Crystal record: Cd4HgSe2Te3 (Imm2)

Cd4HgSe2Te3 was built from Cd4ZnSe2Te3 (Imm2; itself made from CdTe by substitution) by replacing Zn by Hg.

PBEsol: plane-wave DFT (VASP), gave the structure
PET-OMAD-S: machine-learned potential, relaxed for itself
r2SCAN: meta-GGA DFT (VASP), at the PBEsol geometry

Computing times, on virtual CPUs of a shared server
Method | k-points | One run
PBEsol (VASP) | 5×5×5 | 5.5 min on 1 CPU
r2SCAN (VASP) | 5×5×5 | 21 min on 4 CPUs
PET-OMAD-S | n/a | under 1 s on 1 CPU
One run is the wall time to compute the 10-atom cell from scratch, at fixed geometry with those k-points, plus any analysis of its bands, orbitals and charges, which differs between methods.

Spin-orbit coupling is left out of the properties listed below, though the crystal holds Hg and Te.

data_Cd4HgSe2Te3
_symmetry_space_group_name_H-M 'Imm2'
_symmetry_Int_Tables_number 44
_cell_length_a 4.503
_cell_length_b 4.504
_cell_length_c 31.354
_cell_angle_alpha 90
_cell_angle_beta 90
_cell_angle_gamma 90
loop_
_atom_site_label
_atom_site_fract_x
_atom_site_fract_y
_atom_site_fract_z
Hg1 0 0 0.1969
Se1 0.5 0 0.0452
Se2 0.5 0 0.4547
Cd1 0 0 0.9999
Cd2 0 0 0.4091
Cd3 0 0 0.8033
Cd4 0 0 0.5908
Te1 0 0.5 0.3562
Te2 0.5 0 0.2503
Te3 0 0.5 0.1436

Hg has 4 Te at 2.80 to 2.81 Å.

Band gap (eV): PBEsol gives 0.10, r2SCAN gives 0.62
Formation energy (eV/atom): PBEsol gives −0.390, PET-OMAD-S gives −0.393
Volume per atom (Å³): PBEsol gives 31.80, PET-OMAD-S gives 31.77
Bulk modulus (GPa): PET-OMAD-S gives 44

The PBEsol gap is so narrow that the bands may be crossed or inverted.

At 0 K, PET-OMAD-S finds no imaginary vibration in a supercell of 40 atoms.